Relaxed structures: CuGaS2

Films of CuGaS2 with (110) faces were cut to different thicknesses. Each has the bulk's composition, and bare surfaces. The in-plane lattice was held at the bulk's, and all atoms relaxed.

The (110) surface of CuGaS2 (I-42d), 3.8 Å film, relaxed in PBE (VASP):
8
Lattice="6.5351 0.0035 0 -2.1211 6.1813 0 0 0 14.9315" pbc="T T F"
S 3.601 2.255 6.143
S -0.981 5.285 6.597
Ga 2.978 0.345 7.096
Cu 5.394 2.94 7.266
Cu 2.126 2.938 7.666
Ga 6.246 0.347 7.836
S 2.287 5.287 8.334
S 0.333 2.254 8.789

The (110) surface of CuGaS2 (I-42d), 5.7 Å film, relaxed in PBE (VASP):
12
Lattice="6.5351 0.0035 0 -2.1211 6.1813 0 0 0 16.839" pbc="T T F"
S 3.348 2.302 6.248
S -1.014 5.41 6.498
Ga 3.062 0.27 7.045
Cu 5.225 3.196 7.045
S 0.235 2.28 8.448
Cu 2.671 2.761 8.42
S 2.334 5.222 8.391
Ga -2.079 6.151 8.42
Cu 3.09 0.205 9.794
Ga 5.155 3.201 9.794
S -1.032 5.385 10.341
S 3.326 2.27 10.591

The (110) surface of CuGaS2 (I-42d), 7.6 Å film, relaxed in PBE (VASP):
16
Lattice="6.5351 0.0035 0 -2.1211 6.1813 0 0 0 18.7465" pbc="T T F"
S 3.348 2.31 6.203
S -1.001 5.415 6.501
Ga 3.069 0.301 7.04
Cu 5.201 3.225 6.991
Cu 2.387 2.885 8.21
S 0.114 2.276 8.437
Ga -2.08 6.132 8.401
S 2.29 5.286 8.465
S 3.351 2.195 10.282
Ga -1.02 3.041 10.346
S -0.946 5.366 10.31
Cu 1.326 5.975 10.536
Ga 2.009 3.392 11.706
Cu 6.262 0.134 11.756
S 0.059 2.325 12.246
S 2.287 5.4 12.544
